Crystal record: Zn2PCl2 (C2/m)

Zn2PCl2 was derived from Hg2PCl2 (C2/m) by replacing Hg by Zn.

We optimised the atoms and lattice with plane-wave r2SCAN in our DFT code, keeping the symmetry. We then ran the hybrid HSE06 (our DFT code) and the hybrid DD-RSH-CAM+SOC (our DFT code) on the result. For comparison we relaxed it with PBEsol (our DFT code).

Computing times, on virtual CPUs of a shared AMD EPYC server
Method | k-points | One run
r2SCAN (our DFT code) | 5×5×4 | 54 s on 1 CPU
PBEsol (our DFT code) | 5×5×4 | 32 s on 1 CPU
r2SCAN+rVV10 (VASP) | 5×5×4 | not given
MS0 (VASP) | 5×5×4 | not given
HSE06 (our DFT code) | 3×3×2 | 45 s on 1 CPU
DD-RSH-CAM+SOC (our DFT code) | 3×3×2 | 4.2 min on 2 CPUs
One run is the wall time to compute the 10-atom cell from scratch, at fixed geometry with those k-points, plus any analysis of its bands, orbitals and charges, which differs between methods. One run of DD-RSH-CAM+SOC (our DFT code) leaves out the run for its permittivity.

A machine-learned potential finds that this structure, once disturbed, distorts and gains at least 16 meV per atom. The formation energy's elemental references include orthorhombic P. DD-RSH-CAM is a range-separated dielectric-dependent hybrid on PBE, with full exact exchange at short range and a share 1/ε∞ at long range. Its range is here the published mean, and isn't fitted. By the cell's electronic permittivity in r2SCAN, 1/ε∞ is 20.0%.

The crystal is monoclinic (C2/m). Its primitive cell in extended XYZ format, in Å:
10
Lattice="4.5345 -3.6866 0.2329 4.5345 3.6866 0.2329 -3.1723 0 6.0644" pbc="T T T"
P 0.923 0 0.619
P 4.973 0 5.911
Cl 2.948 -1.975 3.265
Cl 2.948 1.975 3.265
Cl 0.8 0 4.858
Cl 5.097 0 1.672
Zn 2.267 1.843 0.116
Zn 2.267 -1.843 0.116
Zn 0.04 0 2.741
Zn 5.857 0 3.789

At 0 K, r2SCAN finds it unstable, with imaginary vibration at the zone centre (down to 67i cm⁻¹).

Property | Method and value
Band gap (eV) | r2SCAN gives 2.67, HSE06 gives 3.21, PBEsol gives 2.20, DD-RSH-CAM+SOC gives 3.69
Formation energy (eV/atom) | r2SCAN gives −0.882, PBEsol gives −0.722
Volume per atom (Å³) | r2SCAN gives 20.82, PBEsol gives 20.33
Bulk modulus (GPa) | PBEsol gives 47
Harmonic-mean electron mass (m_e) | r2SCAN gives 0.405, PBEsol gives 0.373
Harmonic-mean hole mass (m_e) | r2SCAN gives 0.69, PBEsol gives 0.65
Long-wavelength refractive index | r2SCAN gives 2.24, PBEsol gives 2.37

In r2SCAN the gap is indirect.